LuVMn6O12 (C2/m)

The starting structure is that of BiMn7O12 (C2/m), with the Mn on one of its sites replaced by V, and Bi replaced by Lu.

Method
VASP relaxed the atoms and the lattice in PBE+U, with PBE PAW potentials (O, V_pv, Mn_pv, Lu_3), a 520 eV cutoff, Gaussian smearing of 0.05 eV, U = 3.25 eV on V d, U = 3.9 eV on Mn d and 4×4×4 k-points along the computed cell's own vectors. r2SCAN was run once at that geometry, with no U, from the same starting spins. The spins are collinear and spin–orbit coupling is left out, so no moment has an orbital part. An atom's moment is the part within a sphere round it, so the atoms' moments needn't add up to the cell's. In a test, such moments on V to Ni lay typically 0.2 to 0.4 μB from measured ordered moments. In a test, a search of spin orders like the one below ended with antiparallel spins for three in four known antiferromagnets, and with parallel ones for seven in eight ferromagnets.

Computing times, on virtual CPUs of a shared Intel Xeon server
Method | k-points | Work | Runs | Total CPU time
PBE+U (VASP) | 4×4×4 | 1 cell of 20 atoms, relaxed | 11 | 10 h
r2SCAN (VASP) | 4×4×4 | 1 cell of 20 atoms, fixed geometry | 1 | 2.1 h
A total includes any relaxation, mostly from another method's geometry, and further runs for band edges, spin states, other properties or references, whose cells and meshes can differ.

A machine-learned potential finds that the relaxed structure, once disturbed, distorts and gains about 23 meV per atom or more. With the Lu_3 pseudopotential, Lu's bonds to O and F come out up to about 1% shorter than in all-electron runs with the same functional, and volumes up to 4% smaller. The PBE+U formation energy is against the pure elements, each relaxed by the same method but with no U on V or Mn. It includes the fitted corrections of Wang et al. (2021) that the Materials Project uses: −0.687 eV for each O, −1.700 eV for each V and −1.668 eV for each Mn. In a test on known compounds, such values lay typically 0.05 eV per atom from measured enthalpies, and over 0.18 in one case of ten. It doesn't show whether the crystal is stable against other compounds.

Structure
The crystal is monoclinic (C2/m). Its 20-atom cell in POSCAR format:
LuVMn6O12
1.0
5.4031 -3.5806 -0.0266
5.4031 3.5806 -0.0266
-5.4259 0 5.5741
O V Mn Lu
12 1 6 1
Direct
0.2054 0.8193 0.337
0.1807 0.7946 0.663
0.7946 0.1807 0.663
0.8193 0.2054 0.337
0.7116 0.7116 0.8768
0.2884 0.2884 0.1232
0.2857 0.2857 0.45
0.7143 0.7143 0.55
0.8651 0.4634 0.1488
0.5366 0.1349 0.8512
0.1349 0.5366 0.8512
0.4634 0.8651 0.1488
0.5 0.5 0.5
0 0 0.5
0.5 0.5 0
0 0.5 0
0.5 0 0
0.5 0 0.5
0 0.5 0.5
0 0 0

Spin moments in μB, in the same order of atoms:
PBE+U: −0.04 −0.04 −0.04 −0.04 −0.04 −0.04 −0.03 −0.03 −0.02 −0.02 −0.02 −0.02 1.99 3.99 3.93 3.88 3.88 3.90 3.90 0.04
r2SCAN: 0.01 0.01 0.01 0.01 0.01 0.01 0.01 0.01 0.04 0.04 0.04 0.04 1.99 3.89 3.81 3.73 3.73 3.78 3.78 0.04

Results
Property | Method and value
Net spin moment of the 20-atom cell | PBE+U gives 26.00 μB, r2SCAN gives 26.00 μB
Formation energy | PBE+U gives −2.243 eV/atom
Volume | PBE+U gives 10.73 Å³ per atom

In PBE+U the state given has parallel spins, and a gap at the computed k-points. Its spins started with sizes of 3 μB on V and 5 μB on Mn. The crystal was first relaxed from a start with parallel spins, and two other patterns of signs were then tried at that geometry. The first state is the one given. The nearest other had antiparallel spins that don't cancel, with a net moment of 6.00 μB for this cell, and lay 29 meV per atom of Mn or V above it. An order that wasn't tried may lie lower. The relaxation kept the symmetry of the atoms and their starting spins. Any distortions of under 0.02 Å were then averaged out.